Relaxed structures: WS2

Biaxial strain was applied to WS2 in the (0001) plane. Positive strain is tensile. The atoms and the rest of the lattice relaxed, so that the only stress is the imposed one.

WS2 (P63/mmc), -3% biaxial strain in the (0001) plane, relaxed in PBE+D3(BJ) (VASP):
{"group": "P6_3/mmc", "cell": {"a": 3.059, "c": 12.255}, "sites": [["S", "4f", "1/3", "2/3", 0.6186], ["W", "2c", "1/3", "2/3", 0.25]]}

WS2 (P63/mmc), -3% biaxial strain in the (0001) plane, relaxed in LDA (GPAW):
{"group": "P6_3/mmc", "cell": {"a": 3.03, "c": 12.291}, "sites": [["S", "4f", "1/3", "2/3", 0.6201], ["W", "2c", "1/3", "2/3", 0.25]]}

WS2 (P63/mmc), -1.5% biaxial strain in the (0001) plane, relaxed in PBE+D3(BJ) (VASP):
{"group": "P6_3/mmc", "cell": {"a": 3.106, "c": 12.191}, "sites": [["S", "4f", "1/3", "2/3", 0.6194], ["W", "2c", "1/3", "2/3", 0.25]]}

WS2 (P63/mmc), -1.5% biaxial strain in the (0001) plane, relaxed in LDA (GPAW):
{"group": "P6_3/mmc", "cell": {"a": 3.077, "c": 12.21}, "sites": [["S", "4f", "1/3", "2/3", 0.6208], ["W", "2c", "1/3", "2/3", 0.25]]}

WS2 (P63/mmc), +1.5% biaxial strain in the (0001) plane, relaxed in PBE+D3(BJ) (VASP):
{"group": "P6_3/mmc", "cell": {"a": 3.201, "c": 12.073}, "sites": [["S", "4f", "1/3", "2/3", 0.6209], ["W", "2c", "1/3", "2/3", 0.25]]}

WS2 (P63/mmc), +1.5% biaxial strain in the (0001) plane, relaxed in LDA (GPAW):
{"group": "P6_3/mmc", "cell": {"a": 3.171, "c": 12.061}, "sites": [["S", "4f", "1/3", "2/3", 0.6221], ["W", "2c", "1/3", "2/3", 0.25]]}

WS2 (P63/mmc), +3% biaxial strain in the (0001) plane, relaxed in PBE+D3(BJ) (VASP):
{"group": "P6_3/mmc", "cell": {"a": 3.248, "c": 12.017}, "sites": [["S", "4f", "1/3", "2/3", 0.6217], ["W", "2c", "1/3", "2/3", 0.25]]}

WS2 (P63/mmc), +3% biaxial strain in the (0001) plane, other dimensions held, relaxed in PBE+D3(BJ) (VASP):
{"group": "P6_3/mmc", "cell": {"a": 3.248, "c": 12.13}, "sites": [["S", "4f", "1/3", "2/3", 0.6228], ["W", "2c", "1/3", "2/3", 0.25]]}

WS2 (P63/mmc), +3% biaxial strain in the (0001) plane, other dimensions held, relaxed in LDA (GPAW):
{"group": "P6_3/mmc", "cell": {"a": 3.218, "c": 12.135}, "sites": [["S", "4f", "1/3", "2/3", 0.6241], ["W", "2c", "1/3", "2/3", 0.25]]}
